Relaxed structures: AsTe2

Shear strain was applied to AsTe2 between [001] and [010]. The strain is the decrease of the right angle between them, in hundredths of a radian. Only the atoms relaxed in the strained cells.

AsTe2 (C2/m), relaxed in r2SCAN (our DFT code):
{"group": "C2/m", "cell": {"a": 14.947, "b": 3.964, "c": 6.39, "beta": 110.84}, "sites": [["As", "4i", 0.1365, 0, 0.2964], ["Te", "4i", 0.004, 0.5, 0.7491], ["Te", "4i", 0.213, 0, 0.7331]]}

AsTe2 (C2/m), relaxed in PBEsol (VASP):
{"group": "C2/m", "cell": {"a": 14.411, "b": 3.914, "c": 6.207, "beta": 111.14}, "sites": [["As", "4i", 0.1356, 0, 0.2817], ["Te", "4i", 0.0116, 0.5, 0.7551], ["Te", "4i", 0.2117, 0, 0.7386]]}

AsTe2 (C2/m), relaxed in PBEsol+D3(BJ) (our DFT code):
{"group": "C2/m", "cell": {"a": 14.079, "b": 3.858, "c": 6.088, "beta": 112.03}, "sites": [["As", "4i", 0.134, 0, 0.2736], ["Te", "4i", 0.0162, 0.5, 0.7593], ["Te", "4i", 0.2116, 0, 0.7409]]}

AsTe2 (C2/m), relaxed in vdW-DF3-opt1 (Quantum ESPRESSO):
{"group": "C2/m", "cell": {"a": 14.515, "b": 3.955, "c": 6.266, "beta": 110.54}, "sites": [["As", "4i", 0.1359, 0, 0.2858], ["Te", "4i", 0.0106, 0.5, 0.754], ["Te", "4i", 0.2104, 0, 0.7394]]}

AsTe2 (C2/m), relaxed in HISS (our DFT code):
{"group": "C2/m", "cell": {"a": 15.118, "b": 4.055, "c": 6.07, "beta": 109.45}, "sites": [["As", "4i", 0.1446, 0, 0.2858], ["Te", "4i", 0.008, 0.5, 0.2641], ["Te", "4i", 0.2172, 0, 0.7349]]}

AsTe2 (C2/m), relaxed in LDA (CP2K):
{"group": "C2/m", "cell": {"a": 14.442, "b": 3.919, "c": 6.237, "beta": 111.07}, "sites": [["As", "4i", 0.1361, 0, 0.2853], ["Te", "4i", 0.0101, 0.5, 0.754], ["Te", "4i", 0.2123, 0, 0.7379]]}

AsTe2 (C2/m), +1.5% shear strain between [001] and [010], relaxed in r2SCAN (our DFT code):
{"group": "P-1", "cell": {"a": 3.963, "b": 6.391, "c": 7.72, "alpha": 109.93, "beta": 104.56, "gamma": 90.86}, "sites": [["As", "2i", 0.1339, 0.2964, 0.2731], ["Te", "2i", 0.2169, 0.7331, 0.4263], ["Te", "2i", 0.496, 0.251, 0.992]]}

AsTe2 (C2/m), +1.5% shear strain between [001] and [010], relaxed in PBEsol (VASP):
{"group": "P-1", "cell": {"a": 3.914, "b": 6.208, "c": 7.456, "alpha": 110.16, "beta": 104.91, "gamma": 90.86}, "sites": [["As", "2i", 0.1311, 0.2814, 0.2712], ["Te", "2i", 0.216, 0.7386, 0.4234], ["Te", "2i", 0.487, 0.2448, 0.9768]]}

AsTe2 (C2/m), +1.5% shear strain between [001] and [010], relaxed in PBEsol+D3(BJ) (our DFT code):
{"group": "P-1", "cell": {"a": 3.857, "b": 6.089, "c": 7.288, "alpha": 110.98, "beta": 105.03, "gamma": 90.86}, "sites": [["As", "2i", 0.131, 0.2734, 0.2681], ["Te", "2i", 0.2159, 0.7406, 0.4231], ["Te", "2i", 0.4825, 0.2407, 0.9677]]}

AsTe2 (C2/m), +1.5% shear strain between [001] and [010], relaxed in HISS (our DFT code):
{"group": "P-1", "cell": {"a": 4.054, "b": 6.069, "c": 7.815, "alpha": 108.55, "beta": 104.74, "gamma": 90.86}, "sites": [["As", "2i", 0.1402, 0.2856, 0.2893], ["Te", "2i", 0.2205, 0.7348, 0.4342], ["Te", "2i", 0.4922, 0.736, 0.9842]]}

AsTe2 (C2/m), +1.5% shear strain between [001] and [010], relaxed in HSE06 (our DFT code):
{"group": "P-1", "cell": {"a": 4.058, "b": 6.079, "c": 7.831, "alpha": 108.64, "beta": 104.73, "gamma": 90.86}, "sites": [["As", "2i", 0.148, 0.2836, 0.2905], ["Te", "2i", 0.2212, 0.7359, 0.4324], ["Te", "2i", 0.4917, 0.74, 0.9851]]}

AsTe2 (C2/m), +1.5% shear strain between [001] and [010], relaxed in LDA (CP2K):
{"group": "P-1", "cell": {"a": 3.919, "b": 6.236, "c": 7.472, "alpha": 110.06, "beta": 104.89, "gamma": 90.86}, "sites": [["As", "2i", 0.1318, 0.285, 0.2723], ["Te", "2i", 0.217, 0.7377, 0.4246], ["Te", "2i", 0.4882, 0.2459, 0.9799]]}

AsTe2 (C2/m), +3% shear strain between [001] and [010], relaxed in r2SCAN (our DFT code):
{"group": "P-1", "cell": {"a": 3.964, "b": 6.391, "c": 7.71, "alpha": 109.72, "beta": 104.28, "gamma": 91.72}, "sites": [["As", "2i", 0.1306, 0.2962, 0.273], ["Te", "2i", 0.2198, 0.733, 0.4261], ["Te", "2i", 0.4964, 0.251, 0.992]]}

AsTe2 (C2/m), +3% shear strain between [001] and [010], relaxed in PBEsol (VASP):
{"group": "P-1", "cell": {"a": 3.915, "b": 6.208, "c": 7.446, "alpha": 109.95, "beta": 104.62, "gamma": 91.72}, "sites": [["As", "2i", 0.1283, 0.281, 0.2713], ["Te", "2i", 0.2199, 0.7382, 0.4234], ["Te", "2i", 0.4864, 0.2448, 0.9768]]}

AsTe2 (C2/m), +3% shear strain between [001] and [010], relaxed in PBEsol+D3(BJ) (our DFT code):
{"group": "P-1", "cell": {"a": 3.858, "b": 6.09, "c": 7.278, "alpha": 110.77, "beta": 104.73, "gamma": 91.72}, "sites": [["As", "2i", 0.1273, 0.2729, 0.2683], ["Te", "2i", 0.2196, 0.7403, 0.4231], ["Te", "2i", 0.4816, 0.2407, 0.9678]]}

AsTe2 (C2/m), +3% shear strain between [001] and [010], relaxed in HISS (our DFT code) (doubtful: this method may have relaxed the cell to another structure than the given one):
{"group": "P-1", "cell": {"a": 4.055, "b": 6.07, "c": 7.805, "alpha": 108.34, "beta": 104.48, "gamma": 91.72}, "sites": [["As", "2i", 0.2184, 0.2823, 0.2858], ["Te", "2i", 0.2388, 0.7302, 0.4301], ["Te", "2i", 0.482, 0.7371, 0.9894]]}

AsTe2 (C2/m), +3% shear strain between [001] and [010], relaxed in HSE06 (our DFT code) (doubtful: this method may have relaxed the cell to another structure than the given one):
{"group": "P-1", "cell": {"a": 4.059, "b": 6.079, "c": 7.821, "alpha": 108.43, "beta": 104.46, "gamma": 91.72}, "sites": [["As", "2i", 0.1815, 0.2827, 0.2889], ["Te", "2i", 0.2334, 0.7351, 0.4315], ["Te", "2i", 0.4876, 0.7406, 0.9865]]}

AsTe2 (C2/m), +3% shear strain between [001] and [010], relaxed in LDA (CP2K):
{"group": "P-1", "cell": {"a": 3.919, "b": 6.237, "c": 7.462, "alpha": 109.85, "beta": 104.6, "gamma": 91.72}, "sites": [["As", "2i", 0.1285, 0.2845, 0.2722], ["Te", "2i", 0.221, 0.7374, 0.4246], ["Te", "2i", 0.4873, 0.2459, 0.9798]]}

AsTe2 (C2/m), +4.5% shear strain between [001] and [010], relaxed in r2SCAN (our DFT code):
{"group": "P-1", "cell": {"a": 3.964, "b": 6.392, "c": 7.7, "alpha": 109.51, "beta": 103.99, "gamma": 92.58}, "sites": [["As", "2i", 0.1255, 0.2956, 0.2731], ["Te", "2i", 0.2217, 0.7324, 0.4261], ["Te", "2i", 0.4967, 0.251, 0.9919]]}

AsTe2 (C2/m), +4.5% shear strain between [001] and [010], relaxed in PBEsol (VASP):
{"group": "P-1", "cell": {"a": 3.915, "b": 6.209, "c": 7.436, "alpha": 109.74, "beta": 104.33, "gamma": 92.58}, "sites": [["As", "2i", 0.1257, 0.2804, 0.2713], ["Te", "2i", 0.2236, 0.7378, 0.4233], ["Te", "2i", 0.486, 0.2448, 0.9769]]}

AsTe2 (C2/m), +4.5% shear strain between [001] and [010], relaxed in PBEsol+D3(BJ) (our DFT code):
{"group": "P-1", "cell": {"a": 3.858, "b": 6.09, "c": 7.267, "alpha": 110.56, "beta": 104.44, "gamma": 92.58}, "sites": [["As", "2i", 0.1245, 0.2724, 0.2684], ["Te", "2i", 0.223, 0.74, 0.423], ["Te", "2i", 0.4814, 0.2409, 0.968]]}

AsTe2 (C2/m), +4.5% shear strain between [001] and [010], relaxed in vdW-DF3-opt1 (Quantum ESPRESSO):
{"group": "P-1", "cell": {"a": 3.956, "b": 6.269, "c": 7.491, "alpha": 109.2, "beta": 104.38, "gamma": 92.58}, "sites": [["As", "2i", 0.125, 0.2845, 0.2719], ["Te", "2i", 0.2219, 0.7385, 0.4213], ["Te", "2i", 0.4867, 0.2459, 0.9785]]}

AsTe2 (C2/m), +4.5% shear strain between [001] and [010], relaxed in HISS (our DFT code) (doubtful: this method may have relaxed the cell to another structure than the given one):
{"group": "P-1", "cell": {"a": 4.055, "b": 6.071, "c": 7.795, "alpha": 108.13, "beta": 104.21, "gamma": 92.58}, "sites": [["As", "2i", 0.2174, 0.2814, 0.2859], ["Te", "2i", 0.2428, 0.7295, 0.4299], ["Te", "2i", 0.4815, 0.7367, 0.989]]}

AsTe2 (C2/m), +4.5% shear strain between [001] and [010], relaxed in HSE06 (our DFT code) (doubtful: this method may have relaxed the cell to another structure than the given one):
{"group": "P-1", "cell": {"a": 4.059, "b": 6.08, "c": 7.811, "alpha": 108.22, "beta": 104.19, "gamma": 92.58}, "sites": [["As", "2i", 0.1832, 0.2818, 0.2889], ["Te", "2i", 0.2377, 0.7342, 0.4312], ["Te", "2i", 0.4865, 0.7402, 0.9863]]}

AsTe2 (C2/m), +4.5% shear strain between [001] and [010], relaxed in LDA (CP2K):
{"group": "P-1", "cell": {"a": 3.92, "b": 6.238, "c": 7.451, "alpha": 109.64, "beta": 104.31, "gamma": 92.58}, "sites": [["As", "2i", 0.1254, 0.284, 0.2722], ["Te", "2i", 0.2252, 0.7371, 0.4245], ["Te", "2i", 0.4864, 0.2459, 0.9799]]}
